Crystal record: CrFe3O6 (R3)

This crystal was derived from TiFe3O6 (R3) by replacing Ti by Cr.

We optimised the atoms and lattice with plane-wave PBE in VASP, keeping the symmetry. We then ran PBE+U (GPAW; U = 3.7 eV on Cr 3d, U = 4.0 eV on Fe 3d) and r2SCAN (VASP) on the result. For comparison we relaxed it with the machine-learned potential CHGNet 0.3.0.

Computing times, on virtual CPUs of a shared server
Method | k-points | One run
PBE (VASP) | 8×8×8 | not given
PBE+U (GPAW) | 8×8×8 | 3.8 min on 8 CPUs
r2SCAN (VASP) | 8×8×8 | not given
CHGNet 0.3.0 | n/a | under 1 s on 1 CPU
One run is the wall time to compute the 10-atom cell from scratch, at fixed geometry with those k-points, plus any analysis of its bands, orbitals and charges, which differs between methods.

The density of states is a broadened average over interpolated bands, and can be 20% or more from the value at the Fermi level itself. Bulk CrFe3O6 was computed with one antiparallel order, which can lower its symmetry. At its relaxed geometry under PBE, the parallel order ends about 210 meV per magnetic atom higher, and no other order was tried.

Band gap (eV): PBE gives 0.00, PBE+U gives 2.04, r2SCAN gives 0.55
Formation energy (eV/atom): PBE gives −1.418
Spin moment per atom (μB): PBE gives 0.75, PBE+U gives 0.80, r2SCAN gives 0.80
Volume per atom (Å³): PBE gives 10.05, CHGNet 0.3.0 gives 10.53
Bulk modulus (GPa): CHGNet 0.3.0 gives 135
Density of states at E_F (states/eV per atom): PBE gives 0.61

It has no band gap in PBE, and the states at the Fermi level are mainly Fe d and Cr d.

At 0 K, CHGNet 0.3.0 finds no imaginary vibration in a supercell of 80 atoms.

The crystal is trigonal, R3 (No. 146, hexagonal axes), with a = 5.003 Å, c = 13.904 Å. Its sites are O 9b (0.3531, 0.0279, 0.0837), 9b (0.3093, 0.3075, 0.2471); Cr 3a (0, 0, 0.1545); Fe 3a (0, 0, 0.6437), 3a (0, 0, 0.3590), 3a (0, 0, 0.8501).